Relaxed structures: K2Be2AsP

Films of K2Be2AsP with (11-20) faces were cut to different thicknesses. Each has the bulk's composition, and bare surfaces. The in-plane lattice was held at the bulk's, and all atoms relaxed.

The (11-20) surface of K2Be2AsP (P-6m2), 3.8 Å film, relaxed in PBEsol (GPAW):
12
Lattice="10.2224 0 0 0 6.5813 0 0 0 14.8983" pbc="T T F"
K 2.577 3.347 6.008
K 7.645 3.347 6.008
As 0 1.075 6.208
P 5.111 5.449 6.379
Be 5.111 0.671 7.209
Be 0 5.855 7.243
Be 0 2.565 7.655
Be 5.111 3.962 7.689
P 5.111 2.158 8.519
As 0 4.365 8.69
K 2.577 0.056 8.891
K 7.645 0.056 8.891

The (11-20) surface of K2Be2AsP (P-6m2), 5.7 Å film, relaxed in PBEsol (GPAW):
18
Lattice="10.2224 0 0 0 6.5813 0 0 0 16.7965" pbc="T T F"
K 2.613 3.323 6.091
K 7.609 3.323 6.091
As 0 1.22 6.294
P 5.111 5.392 6.434
Be 5.111 0.658 7.147
Be 0 5.898 7.071
Be 0 1.896 8.398
P 5.111 2.287 8.398
As 0 4.227 8.398
Be 5.111 4.629 8.398
K 2.557 6.574 8.398
K 7.665 6.574 8.398
Be 5.111 0.658 9.65
Be 0 5.898 9.726
P 5.111 5.392 10.362
As 0 1.22 10.502
K 2.613 3.323 10.706
K 7.609 3.323 10.706

The (11-20) surface of K2Be2AsP (P-6m2), 7.6 Å film, relaxed in PBEsol (GPAW):
24
Lattice="10.2224 0 0 0 6.5813 0 0 0 18.6948" pbc="T T F"
K 2.621 3.328 6.027
K 7.602 3.328 6.027
As 0 1.24 6.246
P 5.111 5.373 6.494
Be 0 5.929 7.042
Be 5.111 0.657 7.157
Be 0 2.096 8.264
P 5.111 2.233 8.431
As 0 4.33 8.423
Be 5.111 4.426 8.368
K 2.567 6.565 8.457
K 7.656 6.565 8.457
K 2.567 3.274 10.237
K 7.656 3.274 10.237
As 0 1.039 10.272
Be 5.111 1.135 10.327
P 5.111 5.523 10.264
Be 0 5.387 10.431
Be 5.111 3.948 11.538
Be 0 2.638 11.653
P 5.111 2.082 12.201
As 0 4.531 12.449
K 2.621 0.037 12.667
K 7.602 0.037 12.667
